Relaxed structures: CoAgCu3

One point defect at a time was put into CoAgCu3: Ag-on-Co antisite; Cu vacancy (next to 4 Ag, 4 Co and 4 Cu). The perfect cell has 25 atoms. Its lattice was held, and the atoms relaxed.

CoAgCu3 (I4mm), spin-polarized, relaxed in r2SCAN:
{"group": "I4mm", "cell": {"a": 2.611, "c": 18.461}, "sites": [["Ag", "2a", 0, 0, 0.0005], ["Co", "2a", 0, 0, 0.7963], ["Cu", "2a", 0, 0, 0.2028], ["Cu", "2a", 0, 0, 0.3897], ["Cu", "2a", 0, 0, 0.6107]]}

A neutral Ag-on-Co antisite in CoAgCu3 (I4mm), 25-atom cell, spin-polarized, relaxed in r2SCAN:
{"group": "I4", "cell": {"a": 5.839, "c": 18.461}, "sites": [["Ag", "2a", 0, 0, 0.0042], ["Ag", "2a", 0, 0, 0.8009], ["Ag", "8c", 0.1001, 0.7001, 0.2987], ["Co", "8c", 0.0912, 0.7065, 0.5033], ["Cu", "2a", 0, 0, 0.1886], ["Cu", "2a", 0, 0, 0.4086], ["Cu", "2a", 0, 0, 0.5984], ["Cu", "8c", 0.1009, 0.6922, 0.0992], ["Cu", "8c", 0.1017, 0.6937, 0.9082], ["Cu", "8c", 0.1022, 0.7018, 0.6905]]}

A neutral Ag-on-Co antisite in CoAgCu3 (I4mm), 25-atom cell, spin-polarized, relaxed in PBEsol:
{"group": "I4", "cell": {"a": 5.84, "c": 17.991}, "sites": [["Ag", "2a", 0, 0, 0.0032], ["Ag", "2a", 0, 0, 0.802], ["Ag", "8c", 0.1008, 0.7, 0.2987], ["Co", "8c", 0.0856, 0.7104, 0.5035], ["Cu", "2a", 0, 0, 0.1885], ["Cu", "2a", 0, 0, 0.4077], ["Cu", "2a", 0, 0, 0.5992], ["Cu", "8c", 0.1018, 0.7007, 0.6907], ["Cu", "8c", 0.1019, 0.6926, 0.0982], ["Cu", "8c", 0.1028, 0.6914, 0.9088]]}

A neutral Cu vacancy (next to 4 Ag, 4 Co and 4 Cu) in CoAgCu3 (I4mm), 25-atom cell, spin-polarized, relaxed in r2SCAN:
{"group": "I4", "cell": {"a": 5.839, "c": 18.461}, "sites": [["Ag", "2a", 0, 0, 0.598], ["Ag", "8c", 0.0987, 0.7013, 0.1024], ["Co", "2a", 0, 0, 0.8052], ["Co", "8c", 0.0969, 0.7081, 0.301], ["Cu", "2a", 0, 0, 0.3975], ["Cu", "2a", 0, 0, 0.989], ["Cu", "8c", 0.0936, 0.7018, 0.7109], ["Cu", "8c", 0.1022, 0.6976, 0.8957], ["Cu", "8c", 0.1027, 0.6977, 0.4898]]}

A neutral Cu vacancy (next to 4 Ag, 4 Co and 4 Cu) in CoAgCu3 (I4mm), 25-atom cell, spin-polarized, relaxed in PBEsol:
{"group": "I4", "cell": {"a": 5.84, "c": 17.991}, "sites": [["Ag", "2a", 0, 0, 0.5994], ["Ag", "8c", 0.099, 0.7015, 0.1029], ["Co", "2a", 0, 0, 0.8031], ["Co", "8c", 0.0982, 0.7175, 0.3007], ["Cu", "2a", 0, 0, 0.3983], ["Cu", "2a", 0, 0, 0.9895], ["Cu", "8c", 0.0911, 0.6997, 0.712], ["Cu", "8c", 0.097, 0.6974, 0.8939], ["Cu", "8c", 0.1035, 0.6981, 0.4901]]}
